Relaxed structures: SbSeCl

In SbSeCl, a fraction x of the Cl atoms was replaced by Br. Every composition used one cell of 12 atoms with 4 of these sites, and the atoms and the lattice relaxed.

SbSeCl (Cmc21), relaxed in r2SCAN+D3(BJ) (our DFT code):
{"group": "Cmc2_1", "cell": {"a": 3.982, "b": 6.894, "c": 12.276}, "sites": [["Cl", "4a", 0, 0.4998, 0.3597], ["Sb", "4a", 0, 0.1669, 0.0016], ["Se", "4a", 0, 0.1665, 0.6269]]}

SbSeCl (Cmc21), relaxed in rVV10 (our DFT code):
{"group": "Cmc2_1", "cell": {"a": 4.056, "b": 7.021, "c": 12.082}, "sites": [["Cl", "4a", 0, 0.0002, 0.855], ["Sb", "4a", 0, 0.3332, 0.5019], ["Se", "4a", 0, 0.3334, 0.1314]]}

SbSeCl (Cmc21), relaxed in BEEF-vdW (VASP):
{"group": "Cmc2_1", "cell": {"a": 4.056, "b": 7.023, "c": 13.119}, "sites": [["Cl", "4a", 0, 0.0002, 0.8673], ["Sb", "4a", 0, 0.333, 0.5011], ["Se", "4a", 0, 0.3336, 0.1198]]}

SbSeCl (Cmc21), relaxed in r2SCAN+D3(BJ)-ATM (our DFT code):
{"group": "Cmc2_1", "cell": {"a": 3.986, "b": 6.901, "c": 12.342}, "sites": [["Cl", "4a", 0, 0.0002, 0.8605], ["Sb", "4a", 0, 0.333, 0.5015], ["Se", "4a", 0, 0.3335, 0.1262]]}

SbSeCl (Cmc21), relaxed in LDA (CP2K):
{"group": "Cmc2_1", "cell": {"a": 3.941, "b": 6.82, "c": 11.734}, "sites": [["Cl", "4a", 0, 0.0005, 0.8527], ["Sb", "4a", 0, 0.3329, 0.5017], ["Se", "4a", 0, 0.3336, 0.1338]]}

Sb4Se4BrCl3 (Cm), relaxed in rVV10 (our DFT code):
{"group": "Cm", "cell": {"a": 25.491, "b": 4.066, "c": 7.036, "beta": 106.0}, "sites": [["Br", "2a", 0.4233, 0.5, 0.9207], ["Cl", "2a", 0.177, 0, 0.1738], ["Cl", "2a", 0.1779, 0.5, 0.6822], ["Cl", "2a", 0.4308, 0, 0.4324], ["Sb", "2a", 0.0032, 0, 0.3375], ["Sb", "2a", 0.004, 0.5, 0.8357], ["Sb", "2a", 0.2488, 0.5, 0.4152], ["Sb", "2a", 0.2502, 0, 0.918], ["Se", "2a", 0.0669, 0.5, 0.2345], ["Se", "2a", 0.0676, 0, 0.7328], ["Se", "2a", 0.3128, 0, 0.643], ["Se", "2a", 0.3138, 0.5, 0.1507]]}

Sb4Se4BrCl3 (Cm), relaxed in r2SCAN+D3(BJ)-ATM (our DFT code):
{"group": "Cm", "cell": {"a": 25.961, "b": 3.995, "c": 6.917, "beta": 105.4}, "sites": [["Br", "2a", 0.074, 0, 0.0775], ["Cl", "2a", 0.0661, 0.5, 0.5625], ["Cl", "2a", 0.3196, 0, 0.3135], ["Cl", "2a", 0.32, 0.5, 0.8255], ["Sb", "2a", 0.2505, 0.5, 0.0823], ["Sb", "2a", 0.2508, 0, 0.5846], ["Sb", "2a", 0.4965, 0.5, 0.6625], ["Sb", "2a", 0.4968, 0, 0.1652], ["Se", "2a", 0.189, 0, 0.8521], ["Se", "2a", 0.1895, 0.5, 0.3597], ["Se", "2a", 0.4353, 0.5, 0.2704], ["Se", "2a", 0.4355, 0, 0.7679]]}

Sb2Se2BrCl (Cm), relaxed in rVV10 (our DFT code):
{"group": "Cm", "cell": {"a": 25.815, "b": 4.076, "c": 7.049, "beta": 105.73}, "sites": [["Br", "2a", 0.173, 0, 0.1734], ["Br", "2a", 0.4238, 0.5, 0.9185], ["Cl", "2a", 0.1811, 0.5, 0.6829], ["Cl", "2a", 0.4302, 0, 0.4349], ["Sb", "2a", 0.001, 0, 0.3361], ["Sb", "2a", 0.0033, 0.5, 0.8344], ["Sb", "2a", 0.2519, 0.5, 0.4197], ["Sb", "2a", 0.2525, 0, 0.9188], ["Se", "2a", 0.064, 0.5, 0.2342], ["Se", "2a", 0.0658, 0, 0.7276], ["Se", "2a", 0.3149, 0, 0.6462], ["Se", "2a", 0.315, 0.5, 0.1498]]}

Sb2Se2BrCl (Cm), relaxed in BEEF-vdW (VASP):
{"group": "Cm", "cell": {"a": 27.859, "b": 4.08, "c": 7.059, "beta": 104.57}, "sites": [["Br", "2a", 0.1794, 0, 0.1816], ["Br", "2a", 0.4298, 0.5, 0.9254], ["Cl", "2a", 0.1872, 0.5, 0.6869], ["Cl", "2a", 0.4367, 0, 0.4408], ["Sb", "2a", 0.0015, 0, 0.3358], ["Sb", "2a", 0.002, 0.5, 0.8331], ["Sb", "2a", 0.2514, 0.5, 0.4195], ["Sb", "2a", 0.2521, 0, 0.9186], ["Se", "2a", 0.0586, 0.5, 0.227], ["Se", "2a", 0.0596, 0, 0.7229], ["Se", "2a", 0.3091, 0, 0.6418], ["Se", "2a", 0.3091, 0.5, 0.1431]]}

Sb2Se2BrCl (Cm), relaxed in r2SCAN+D3(BJ)-ATM (our DFT code):
{"group": "Cm", "cell": {"a": 26.31, "b": 4.004, "c": 6.929, "beta": 105.2}, "sites": [["Br", "2a", 0.1758, 0, 0.1773], ["Br", "2a", 0.4264, 0.5, 0.92], ["Cl", "2a", 0.184, 0.5, 0.6836], ["Cl", "2a", 0.4334, 0, 0.4399], ["Sb", "2a", 0.0016, 0, 0.3365], ["Sb", "2a", 0.0023, 0.5, 0.8333], ["Sb", "2a", 0.2515, 0.5, 0.4192], ["Sb", "2a", 0.2524, 0, 0.9187], ["Se", "2a", 0.0617, 0.5, 0.2318], ["Se", "2a", 0.0628, 0, 0.7253], ["Se", "2a", 0.3121, 0, 0.6443], ["Se", "2a", 0.3124, 0.5, 0.1465]]}

Sb2Se2BrCl (Cm), relaxed in LDA (CP2K):
{"group": "Cm", "cell": {"a": 25.117, "b": 3.962, "c": 6.848, "beta": 105.69}, "sites": [["Br", "2a", 0.1722, 0, 0.1733], ["Br", "2a", 0.4231, 0.5, 0.9173], ["Cl", "2a", 0.1802, 0.5, 0.6821], ["Cl", "2a", 0.4293, 0, 0.434], ["Sb", "2a", 0.0008, 0, 0.3358], ["Sb", "2a", 0.0034, 0.5, 0.8341], ["Sb", "2a", 0.2519, 0.5, 0.4201], ["Sb", "2a", 0.2523, 0, 0.9185], ["Se", "2a", 0.0649, 0.5, 0.2349], ["Se", "2a", 0.0668, 0, 0.7284], ["Se", "2a", 0.3159, 0.5, 0.1505], ["Se", "2a", 0.3159, 0, 0.6475]]}

Sb4Se4Br3Cl (Cm), relaxed in rVV10 (our DFT code):
{"group": "Cm", "cell": {"a": 26.045, "b": 4.086, "c": 7.07, "beta": 105.73}, "sites": [["Br", "2a", 0.1754, 0, 0.1738], ["Br", "2a", 0.1762, 0.5, 0.6789], ["Br", "2a", 0.4236, 0.5, 0.9207], ["Cl", "2a", 0.4307, 0, 0.4325], ["Sb", "2a", 0.0009, 0, 0.3353], ["Sb", "2a", 0.0018, 0.5, 0.8334], ["Sb", "2a", 0.2536, 0.5, 0.4201], ["Sb", "2a", 0.255, 0, 0.9226], ["Se", "2a", 0.063, 0.5, 0.2306], ["Se", "2a", 0.0638, 0, 0.7289], ["Se", "2a", 0.3157, 0, 0.6466], ["Se", "2a", 0.3167, 0.5, 0.1529]]}

Sb4Se4Br3Cl (Cm), relaxed in r2SCAN+D3(BJ)-ATM (our DFT code):
{"group": "Cm", "cell": {"a": 26.528, "b": 4.014, "c": 6.948, "beta": 105.15}, "sites": [["Br", "2a", 0.0737, 0, 0.0782], ["Br", "2a", 0.3209, 0, 0.3189], ["Br", "2a", 0.3217, 0.5, 0.8229], ["Cl", "2a", 0.0662, 0.5, 0.5618], ["Sb", "2a", 0.2456, 0.5, 0.0782], ["Sb", "2a", 0.2466, 0, 0.5801], ["Sb", "2a", 0.4986, 0.5, 0.6644], ["Sb", "2a", 0.4989, 0, 0.1676], ["Se", "2a", 0.1862, 0, 0.8508], ["Se", "2a", 0.1869, 0.5, 0.3555], ["Se", "2a", 0.4389, 0.5, 0.2743], ["Se", "2a", 0.4393, 0, 0.7712]]}

SbSeBr (Cmc21), relaxed in r2SCAN+D3(BJ) (our DFT code):
{"group": "Cmc2_1", "cell": {"a": 4.018, "b": 6.958, "c": 12.844}, "sites": [["Br", "4a", 0, 0.0003, 0.8569], ["Sb", "4a", 0, 0.3329, 0.5064], ["Se", "4a", 0, 0.3337, 0.1249]]}

SbSeBr (Cmc21), relaxed in rVV10 (our DFT code):
{"group": "Cmc2_1", "cell": {"a": 4.096, "b": 7.09, "c": 12.646}, "sites": [["Br", "4a", 0, 0.0005, 0.8519], ["Sb", "4a", 0, 0.3329, 0.5069], ["Se", "4a", 0, 0.3337, 0.1294]]}

SbSeBr (Cmc21), relaxed in BEEF-vdW (VASP):
{"group": "Cmc2_1", "cell": {"a": 4.103, "b": 7.105, "c": 13.758}, "sites": [["Br", "4a", 0, 0.0004, 0.8651], ["Sb", "4a", 0, 0.3328, 0.5058], ["Se", "4a", 0, 0.3338, 0.1173]]}

SbSeBr (Cmc21), relaxed in r2SCAN+D3(BJ)-ATM (our DFT code):
{"group": "Cmc2_1", "cell": {"a": 4.023, "b": 6.966, "c": 12.91}, "sites": [["Br", "4a", 0, 0.0003, 0.8577], ["Sb", "4a", 0, 0.3329, 0.5063], ["Se", "4a", 0, 0.3337, 0.1241]]}

SbSeBr (Cmc21), relaxed in LDA (CP2K):
{"group": "Cmc2_1", "cell": {"a": 3.983, "b": 6.892, "c": 12.309}, "sites": [["Br", "4a", 0, 0.0006, 0.8505], ["Sb", "4a", 0, 0.3328, 0.5067], ["Se", "4a", 0, 0.3337, 0.131]]}
